Relaxed structures: RhP2

In RhP2, a fraction x of the Rh atoms was replaced by Ir. Every composition used one cell of 12 atoms with 4 of these sites, and the atoms and the lattice relaxed.

RhP2 (P21/c), relaxed in HSE06 (VASP):
{"group": "P2_1/c", "cell": {"a": 5.715, "b": 5.774, "c": 5.814, "beta": 112.78}, "sites": [["P", "4e", 0.1657, 0.1227, 0.8118], ["P", "4e", 0.3391, 0.6203, 0.1323], ["Rh", "4e", 0.2282, 0.0015, 0.21]]}

RhP2 (P21/c), relaxed in PBEsol (GPAW):
{"group": "P2_1/c", "cell": {"a": 5.734, "b": 5.79, "c": 5.839, "beta": 112.63}, "sites": [["P", "4e", 0.1657, 0.1237, 0.8113], ["P", "4e", 0.3398, 0.6219, 0.1308], ["Rh", "4e", 0.2281, 0.0011, 0.209]]}

RhP2 (P21/c), relaxed in LDA (VASP):
{"group": "P2_1/c", "cell": {"a": 5.701, "b": 5.756, "c": 5.806, "beta": 112.7}, "sites": [["P", "4e", 0.1655, 0.1239, 0.8113], ["P", "4e", 0.34, 0.6219, 0.1304], ["Rh", "4e", 0.2281, 0.0009, 0.2088]]}

RhP2 (P21/c), relaxed in rSCAN (GPAW):
{"group": "P2_1/c", "cell": {"a": 5.776, "b": 5.821, "c": 5.867, "beta": 112.39}, "sites": [["P", "4e", 0.1659, 0.1224, 0.813], ["P", "4e", 0.3397, 0.6197, 0.1339], ["Rh", "4e", 0.2279, 0.0017, 0.2106]]}

IrRh3P8 (P1), relaxed in PBEsol (GPAW):
12
Lattice="5.7357 -0.001 0.0007 -0.001 5.7897 0.0018 -2.2166 0.0021 5.4047" pbc="T T T"
P 1.651 3.599 0.699
P 4.363 5.069 1.026
Ir 0.843 0.006 1.131
Rh 3.77 2.901 1.573
P 0.246 2.181 1.677
P 2.961 0.7 2.004
P 0.571 5.088 3.413
P 3.258 3.611 3.721
Rh -0.261 2.894 3.827
Rh 2.682 5.784 4.284
P -0.832 0.721 4.389
P 1.856 2.192 4.7

IrRh3P8 (P1), relaxed in r2SCAN (VASP):
12
Lattice="5.7634 -0.0009 0.0155 -0.0009 5.8062 0.0014 -2.2134 0.0017 5.4225" pbc="T T T"
P 1.654 3.596 0.721
P 4.389 5.091 1.033
Ir 0.846 0.009 1.145
Rh 3.797 2.912 1.582
P 0.249 2.195 1.694
P 2.988 0.688 2.007
P 0.576 5.115 3.443
P 3.287 3.613 3.737
Rh -0.257 2.899 3.852
Rh 2.71 5.797 4.301
P -0.828 0.715 4.413
P 1.884 2.211 4.71

IrRhP4 (Pc), relaxed in PBEsol (GPAW):
{"group": "Pc", "cell": {"a": 5.737, "b": 5.789, "c": 5.844, "beta": 112.0}, "sites": [["Ir", "2a", 0.7721, 0.2503, 0.2918], ["P", "2a", 0.166, 0.1258, 0.3111], ["P", "2a", 0.341, 0.3707, 0.1292], ["P", "2a", 0.6585, 0.1288, 0.8706], ["P", "2a", 0.8341, 0.3739, 0.6891], ["Rh", "2a", 0.2283, 0.2487, 0.7081]]}

IrRhP4 (Pc), relaxed in r2SCAN (VASP):
{"group": "Pc", "cell": {"a": 5.766, "b": 5.807, "c": 5.861, "beta": 111.74}, "sites": [["Ir", "2a", 0.7724, 0.2507, 0.2904], ["P", "2a", 0.1661, 0.127, 0.3127], ["P", "2a", 0.3406, 0.3684, 0.1317], ["P", "2a", 0.6586, 0.1309, 0.868], ["P", "2a", 0.8341, 0.3726, 0.6877], ["Rh", "2a", 0.2282, 0.2481, 0.7095]]}

IrRhP4 (Pc), relaxed in LDA (VASP):
{"group": "Pc", "cell": {"a": 5.714, "b": 5.766, "c": 5.822, "beta": 112.03}, "sites": [["Ir", "2a", 0.7722, 0.2501, 0.2919], ["P", "2a", 0.1667, 0.1255, 0.3117], ["P", "2a", 0.3402, 0.371, 0.1285], ["P", "2a", 0.6576, 0.1293, 0.8701], ["P", "2a", 0.8349, 0.3735, 0.6897], ["Rh", "2a", 0.2284, 0.2488, 0.7081]]}

IrRhP4 (Pc), relaxed in rSCAN (GPAW):
{"group": "Pc", "cell": {"a": 5.774, "b": 5.814, "c": 5.867, "beta": 111.77}, "sites": [["Ir", "2a", 0.7724, 0.2509, 0.2903], ["P", "2a", 0.1655, 0.1271, 0.3126], ["P", "2a", 0.3413, 0.3684, 0.1322], ["P", "2a", 0.6591, 0.1304, 0.8683], ["P", "2a", 0.8337, 0.3729, 0.6871], ["Rh", "2a", 0.228, 0.248, 0.7096]]}

Ir3RhP8 (P1), relaxed in PBEsol (GPAW):
12
Lattice="5.7395 -0.0004 0.0267 -0.0004 5.7889 0.0013 -2.1936 0.0014 5.4214" pbc="T T T"
P 1.665 3.592 0.701
Ir 0.853 0.007 1.136
P 4.371 5.068 1.054
Ir 3.779 2.896 1.602
P 0.255 2.178 1.685
P 2.961 0.696 2.035
P 0.595 5.094 3.422
Rh -0.241 2.892 3.84
P 3.277 3.611 3.757
Ir 2.703 5.787 4.321
P -0.812 0.724 4.404
P 1.867 2.195 4.739

Ir3RhP8 (P1), relaxed in r2SCAN (VASP):
12
Lattice="5.7688 -0.0003 0.043 -0.0003 5.8075 0.0009 -2.1894 0.0009 5.4422" pbc="T T T"
P 1.668 3.591 0.723
P 4.398 5.091 1.063
Ir 0.856 0.01 1.151
Ir 3.807 2.908 1.613
P 0.259 2.192 1.703
P 2.988 0.686 2.04
P 0.602 5.123 3.454
P 3.307 3.615 3.777
Rh -0.235 2.898 3.866
Ir 2.732 5.803 4.342
P -0.806 0.719 4.431
P 1.896 2.214 4.754

IrP2 (P21/c), relaxed in HSE06 (VASP):
{"group": "P2_1/c", "cell": {"a": 5.732, "b": 5.784, "c": 5.84, "beta": 111.47}, "sites": [["Ir", "4e", 0.2281, 0.0008, 0.2075], ["P", "4e", 0.1662, 0.1231, 0.8102], ["P", "4e", 0.3415, 0.6183, 0.1285]]}

IrP2 (P21/c), relaxed in LDA (VASP):
{"group": "P2_1/c", "cell": {"a": 5.728, "b": 5.775, "c": 5.839, "beta": 111.51}, "sites": [["Ir", "4e", 0.2283, 0.0003, 0.2074], ["P", "4e", 0.1658, 0.1241, 0.8101], ["P", "4e", 0.3421, 0.6199, 0.1278]]}
